Sr3Zn6Sn3PbGe2 (Fmm2)

Sr3Zn6Sn3PbGe2 was built from SrZn2GaGe (I4mm) by replacing 33.3% of the Ge by Pb in an ordered pattern, then replacing Ga by Sn.

How was it computed?
VASP relaxed the cell in r2SCAN, with PBE PAW potentials (Zn, Ge_d, Sr_sv, Sn_d, Pb_d), a 500 eV cutoff, Gaussian smearing of 0.1 eV. A copy was also relaxed with PBEsol (VASP) and the machine-learned potential PET-OMat-S.

Computing times, on virtual CPUs of a shared Intel Xeon server
Method | k-points | One run
r2SCAN (VASP) | 6×6×6 | not given
r2SCAN (GPAW) | 6×6×6 | 1.7 h on 8 CPUs
PBEsol (VASP) | 6×6×6 | not given
PET-OMat-S | n/a | under 1 s on 1 CPU
One run is the wall time to compute the 15-atom cell from scratch, at fixed geometry with those k-points, plus any analysis of its bands, orbitals and charges, which differs between methods.

A machine-learned potential finds that this structure, once disturbed, distorts and gains at least 13 meV per atom. The density of states is a broadened average over interpolated bands, and can be 20% or more from the value at the Fermi level itself.

Where are the atoms?
{"space_group": "Fmm2 (No. 42)", "abc_angstrom": [6.49, 19.598, 11.132], "angles": [90, 90, 90], "sites": [["Zn", "16e", 0.2217, 0.0926, 0.0875], ["Zn", "8b", 0.25, 0.25, 0.0887], ["Sn", "8c", 0, 0.1662, 0.4566], ["Sn", "4a", 0, 0, 0.9614], ["Pb", "4a", 0, 0, 0.6972], ["Ge", "8c", 0, 0.1738, 0.2132], ["Sr", "8c", 0, 0.3323, 0.3246], ["Sr", "4a", 0, 0, 0.3353]]}

What is known of its stability?
At 0 K, PET-OMat-S finds it unstable, with imaginary vibration at the zone centre (down to 41i cm⁻¹).

What does the calculation predict?
Property | Method and value
Formation energy (eV/atom) | r2SCAN gives −0.355, PBEsol gives −0.322, PET-OMat-S gives −0.312
Volume per atom (Å³) | r2SCAN gives 23.60, PBEsol gives 23.05, PET-OMat-S gives 24.54
Density of states within 0.4 eV of E_F (states/eV per atom) | r2SCAN gives 0.25, PBEsol gives 0.29

It has no band gap in r2SCAN.